Computed properties of HfNb2Si3Ge3 (C2)

This crystal was modelled from TiNb2Ge6 (C222) by replacing 50% of the Ge by Si in an ordered pattern, then replacing Ti by Hf.

Structure relaxed by r2SCAN in a DFT program. Relaxed separately: the hybrid HSE06, PBEsol and the machine-learned potential SevenNet-l3i5.

Computing times, on virtual CPUs of a shared AMD EPYC server
Method | k-points | One run
r2SCAN | 8×8×5 | 2.1 min on 1 CPU
PBEsol | 8×8×5 | 69 s on 1 CPU
r2SCAN+SOC | 8×8×5 | 2.9 min on 2 CPUs
HSE06 | 8×8×5 | 81 s on 8 CPUs
SevenNet-l3i5 | n/a | under 1 s on 1 CPU
One run is the wall time to compute the 9-atom cell from scratch, at fixed geometry with those k-points, plus any analysis of its bands, orbitals and charges, which differs between methods.

HSE06 tends to make a metal's bands too wide and its moments too large, so a GGA is often nearer to measurement. The density of states is a broadened average over interpolated bands, and can be 20% or more from the value at the Fermi level itself.

The crystal is monoclinic, C2 (No. 5), with a = 4.944 Å, b = 8.514 Å, c = 6.753 Å, β = 90.0°. Its sites are Hf 2a (0, 0.998, 0); Si 2a (0, 0.658, 0), 4c (0.242, 0.417, 0.338); Ge 2a (0, 0.342, 0), 4c (0.256, 0.083, 0.336); Nb 4c (0.253, 0.251, 0.668).

Property | Method and value
Formation energy (eV/atom) | r2SCAN gives −0.422, HSE06 gives −0.493, PBEsol gives −0.548, SevenNet-l3i5 gives −0.448
Volume per atom (Å³) | r2SCAN gives 15.79, HSE06 gives 15.68, PBEsol gives 15.53, SevenNet-l3i5 gives 15.98
Bulk modulus (GPa) | SevenNet-l3i5 gives 132
Density of states at E_F (states/eV per atom) | r2SCAN gives 0.22, HSE06 gives 0.19, PBEsol gives 0.24

It has no band gap in r2SCAN. It has none in HSE06 either.

At 0 K, SevenNet-l3i5 finds no imaginary vibration in a supercell of 72 atoms.